Relaxed structures: PtN2

In PtN2, one Pt atom in 16 was replaced by Ga, Se or Mo. All runs used one cell of 48 atoms, in which the atoms and the lattice relaxed.

PtN2 (Pa-3), relaxed in r2SCAN+D3(BJ):
{"group": "Pa-3", "cell": {"a": 4.806}, "sites": [["N", "8c", 0.0851, 0.0851, 0.0851], ["Pt", "4b", 0, 0, 0.5]]}

Ga substituting for Pt in PtN2 (Pa-3), 1 in 16, relaxed in r2SCAN:
{"group": "R-3", "cell": {"a": 13.635, "c": 8.359}, "sites": [["Ga", "3a", 0, 0, 0], ["N", "6c", 0, 0, 0.4156], ["N", "18f", 0, 0.4999, 0.4157], ["N", "18f", 0.0269, 0.1384, 0.1386], ["N", "18f", 0.027, 0.6385, 0.1388], ["N", "18f", 0.0279, 0.2219, 0.4717], ["N", "18f", 0.0558, 0.8613, 0.1943], ["Pt", "9e", 0, 0.5, 0], ["Pt", "18f", 0, 0.2496, 0.0004], ["Pt", "18f", 0.0832, 0.9166, 0.667]]}

Ga substituting for Pt in PtN2 (Pa-3), 1 in 16, relaxed in PBEsol:
{"group": "R-3", "cell": {"a": 13.576, "c": 8.322}, "sites": [["Ga", "3a", 0, 0, 0], ["N", "6c", 0, 0, 0.4152], ["N", "18f", 0.0001, 0.5, 0.4153], ["N", "18f", 0.0269, 0.1388, 0.139], ["N", "18f", 0.0269, 0.6384, 0.1387], ["N", "18f", 0.028, 0.2218, 0.4716], ["N", "18f", 0.0557, 0.8611, 0.1944], ["Pt", "9e", 0, 0.5, 0], ["Pt", "18f", 0, 0.2497, 0.0004], ["Pt", "18f", 0.0832, 0.9166, 0.6669]]}

Ga substituting for Pt in PtN2 (Pa-3), 1 in 16, relaxed in r2SCAN+D3(BJ):
{"group": "R-3", "cell": {"a": 13.593, "c": 8.332}, "sites": [["Ga", "3a", 0, 0, 0], ["N", "6c", 0, 0, 0.4153], ["N", "18f", 0, 0.5, 0.4154], ["N", "18f", 0.0267, 0.1382, 0.1385], ["N", "18f", 0.0269, 0.6384, 0.1387], ["N", "18f", 0.028, 0.2218, 0.4716], ["N", "18f", 0.0557, 0.8612, 0.1944], ["Pt", "9e", 0, 0.5, 0], ["Pt", "18f", 0, 0.7504, 0.9996], ["Pt", "18f", 0.0832, 0.9166, 0.667]]}

Se substituting for Pt in PtN2 (Pa-3), 1 in 16, relaxed in r2SCAN:
{"group": "R-3", "cell": {"a": 13.689, "c": 8.373}, "sites": [["N", "6c", 0, 0, 0.4153], ["N", "18f", 0, 0.5, 0.4154], ["N", "18f", 0.0273, 0.6386, 0.1388], ["N", "18f", 0.0278, 0.1435, 0.1427], ["N", "18f", 0.0281, 0.2216, 0.4718], ["N", "18f", 0.0555, 0.8598, 0.1953], ["Pt", "9e", 0, 0.5, 0], ["Pt", "18f", 0.0001, 0.2508, 0.0002], ["Pt", "18f", 0.0833, 0.9163, 0.666], ["Se", "3a", 0, 0, 0]]}

Se substituting for Pt in PtN2 (Pa-3), 1 in 16, relaxed in PBEsol:
{"group": "R-3", "cell": {"a": 13.626, "c": 8.335}, "sites": [["N", "6c", 0, 0, 0.4151], ["N", "18f", 0, 0.5, 0.4152], ["N", "18f", 0.0271, 0.6386, 0.1387], ["N", "18f", 0.0277, 0.1436, 0.1428], ["N", "18f", 0.0282, 0.2215, 0.4717], ["N", "18f", 0.0554, 0.8597, 0.1954], ["Pt", "9e", 0, 0.5, 0], ["Pt", "18f", 0.0001, 0.2508, 0.0001], ["Pt", "18f", 0.0833, 0.9163, 0.666], ["Se", "3a", 0, 0, 0]]}

Se substituting for Pt in PtN2 (Pa-3), 1 in 16, relaxed in r2SCAN+D3(BJ):
{"group": "R-3", "cell": {"a": 13.646, "c": 8.346}, "sites": [["N", "6c", 0, 0, 0.4151], ["N", "18f", 0, 0.5, 0.4152], ["N", "18f", 0.0272, 0.6385, 0.1387], ["N", "18f", 0.0277, 0.1433, 0.1425], ["N", "18f", 0.0282, 0.2215, 0.4717], ["N", "18f", 0.0554, 0.8597, 0.1953], ["Pt", "9e", 0, 0.5, 0], ["Pt", "18f", 0.0001, 0.2508, 0.0002], ["Pt", "18f", 0.0833, 0.9163, 0.666], ["Se", "3a", 0, 0, 0]]}

Se substituting for Pt in PtN2 (Pa-3), 1 in 16, relaxed in HSE06:
{"group": "R-3", "cell": {"a": 13.579, "c": 8.306}, "sites": [["N", "6c", 0, 0, 0.4148], ["N", "18f", 0, 0.5, 0.4149], ["N", "18f", 0.027, 0.6384, 0.1387], ["N", "18f", 0.0274, 0.1432, 0.1423], ["N", "18f", 0.0282, 0.2214, 0.4715], ["N", "18f", 0.0553, 0.8595, 0.1954], ["Pt", "9e", 0, 0.5, 0], ["Pt", "18f", 0.0001, 0.2508, 0.0002], ["Pt", "18f", 0.0833, 0.9163, 0.666], ["Se", "3a", 0, 0, 0]]}

Mo substituting for Pt in PtN2 (Pa-3), 1 in 16, spin-polarized, relaxed in r2SCAN:
{"group": "R-3", "cell": {"a": 13.677, "c": 8.38}, "sites": [["Mo", "3a", 0, 0, 0], ["N", "6c", 0, 0, 0.4157], ["N", "18f", 0.0001, 0.5001, 0.5845], ["N", "18f", 0.0273, 0.6384, 0.1391], ["N", "18f", 0.0278, 0.1406, 0.1405], ["N", "18f", 0.0279, 0.222, 0.4714], ["N", "18f", 0.0561, 0.8599, 0.1959], ["Pt", "9e", 0, 0.5, 0], ["Pt", "18f", 0, 0.7496, 0.9997], ["Pt", "18f", 0.0834, 0.9163, 0.6663]]}

Mo substituting for Pt in PtN2 (Pa-3), 1 in 16, spin-polarized, relaxed in PBEsol:
{"group": "R-3", "cell": {"a": 13.61, "c": 8.34}, "sites": [["Mo", "3a", 0, 0, 0], ["N", "6c", 0, 0, 0.4154], ["N", "18f", 0.0001, 0.5, 0.5848], ["N", "18f", 0.027, 0.6382, 0.1389], ["N", "18f", 0.0277, 0.1402, 0.1401], ["N", "18f", 0.0281, 0.222, 0.4713], ["N", "18f", 0.0559, 0.8597, 0.196], ["Pt", "9e", 0, 0.5, 0], ["Pt", "18f", 0.0001, 0.7496, 0.9999], ["Pt", "18f", 0.0834, 0.9165, 0.6662]]}

Mo substituting for Pt in PtN2 (Pa-3), 1 in 16, spin-polarized, relaxed in r2SCAN+D3(BJ):
{"group": "R-3", "cell": {"a": 13.633, "c": 8.354}, "sites": [["Mo", "3a", 0, 0, 0], ["N", "6c", 0, 0, 0.4155], ["N", "18f", 0.0001, 0.5001, 0.5847], ["N", "18f", 0.0271, 0.6383, 0.139], ["N", "18f", 0.0276, 0.1405, 0.1405], ["N", "18f", 0.028, 0.222, 0.4714], ["N", "18f", 0.056, 0.8597, 0.196], ["Pt", "9e", 0, 0.5, 0], ["Pt", "18f", 0, 0.7496, 0.9997], ["Pt", "18f", 0.0834, 0.9164, 0.6662]]}
